Crystal record: Ni6InSn5 (R32)

This crystal was modelled from PtSn (P63/mmc) by replacing Pt by Ni, then replacing 16.7% of the Sn by In in an ordered pattern.

r2SCAN: meta-GGA DFT (our DFT code), gave the structure
PBEsol: plane-wave DFT (our DFT code), relaxed for itself
MACE-MPA-0: machine-learned potential, relaxed for itself
BEEF-vdW: plane-wave DFT (VASP), relaxed for itself

Computing times, on virtual CPUs of a shared AMD EPYC server
Method | k-points | One run
r2SCAN (our DFT code) | 6×6×6 | 2.2 min on 1 CPU
PBEsol (our DFT code) | 6×6×6 | 85 s on 1 CPU
BEEF-vdW (VASP) | 6×6×6 | not given
r2SCAN+rVV10 (our DFT code) | 6×6×6 | 2.1 min on 2 CPUs
MACE-MPA-0 | n/a | under 1 s on 1 CPU
One run is the wall time to compute the 12-atom cell from scratch, at fixed geometry with those k-points, plus any analysis of its bands, orbitals and charges, which differs between methods.

The properties listed below are for a state with no moment on Ni. BEEF-vdW is a GGA with nonlocal correlation for dispersion forces, fitted with surface chemistry in mind. The density of states is a broadened average over interpolated bands, and can be 20% or more from the value at the Fermi level itself.

Property | r2SCAN | PBEsol | MACE-MPA-0 | BEEF-vdW
Formation energy (eV/atom) | −0.188 | −0.266 | −0.211 | −0.193
Volume per atom (Å³) | 17.04 | 16.80 | 17.70 | 17.98
Bulk modulus (GPa) | n/a | 126 | 98 | n/a
Density of states within 0.4 eV of E_F (states/eV per atom) | 0.50 | 0.52 | n/a | 0.55
Shear modulus (GPa) | n/a | 48 | 38 | n/a
Debye temperature from elasticity (K) | n/a | 307 | 275 | n/a

It has no band gap in r2SCAN, and the states at the Fermi level are mainly Ni d and Sn p.

At 0 K, r2SCAN finds no imaginary vibration at the zone centre.

The crystal is trigonal (R32). Its primitive cell in POSCAR format:
Ni6InSn5
1.0
3.9515 0 5.0414
-1.9758 3.4221 5.0414
-1.9758 -3.4221 5.0414
In Sn Ni
1 5 6
Direct
0.0833 0.4167 0.75
0.4162 0.7495 0.0829
0.7505 0.0838 0.4171
0.5833 0.253 0.9136
0.9197 0.5803 0.25
0.247 0.9167 0.5864
0.998 0.9968 0.004
0.3374 0.3314 0.3302
0.6635 0.6707 0.6647
0.1686 0.1626 0.1698
0.5032 0.502 0.496
0.8293 0.8365 0.8353